Relaxed structures: NaHg

Films of NaHg with (001) faces were cut to different thicknesses. Each has the bulk's composition, and bare surfaces. The in-plane lattice was held at the bulk's, and all atoms relaxed.

NaHg (Cmcm), relaxed in PBEsol (Quantum ESPRESSO):
{"group": "Cmcm", "cell": {"a": 7.152, "b": 10.723, "c": 5.141}, "sites": [["Hg", "8g", 0.2094, 0.0861, 0.75], ["Na", "4c", 0, 0.183, 0.25], ["Na", "4c", 0, 0.3725, 0.75]]}

The (001) surface of NaHg (Cmcm), 5.1 Å film, relaxed in PBEsol (Quantum ESPRESSO):
8
Lattice="6.444 -0.0023 0 -2.4718 5.9511 0 0 0 15.5716" pbc="T T F"
Na -0.847 4.866 6.054
Na 3.043 2.269 6.418
Hg -0.147 1.859 6.813
Hg 2.199 5.372 6.813
Hg 1.773 0.577 8.759
Hg 4.119 4.09 8.759
Na 0.929 3.68 9.153
Na 4.819 1.083 9.517

The (001) surface of NaHg (Cmcm), 7.7 Å film, relaxed in PBEsol (Quantum ESPRESSO):
12
Lattice="6.444 -0.0023 0 -2.4718 5.9511 0 0 0 18.1433" pbc="T T F"
Na -0.784 4.824 6.322
Na 3.125 2.214 6.43
Hg 0.043 1.74 6.641
Hg 2.382 5.242 6.641
Hg 1.594 0.697 9.072
Na 4.688 1.17 9.072
Na 0.839 3.74 9.072
Hg 3.939 4.21 9.072
Hg 0.043 1.74 11.502
Hg 2.382 5.242 11.502
Na 3.125 2.214 11.713
Na -0.784 4.824 11.822

The (001) surface of NaHg (Cmcm), 10.3 Å film, relaxed in PBEsol (Quantum ESPRESSO):
16
Lattice="6.444 -0.0023 0 -2.4718 5.9511 0 0 0 20.7149" pbc="T T F"
Na -0.668 4.747 6.069
Na 3.309 2.091 6.306
Hg 0.131 1.718 6.663
Hg 2.436 5.17 6.663
Hg 1.971 0.56 8.719
Hg 4.211 3.914 8.719
Na 1.007 3.628 9.15
Na 5.118 0.883 9.32
Na -1.146 5.066 11.395
Na 2.965 2.321 11.565
Hg -0.238 2.035 11.996
Hg 2.002 5.389 11.996
Hg 1.537 0.779 14.052
Hg 3.842 4.231 14.052
Na 0.664 3.858 14.409
Na 4.64 1.202 14.646
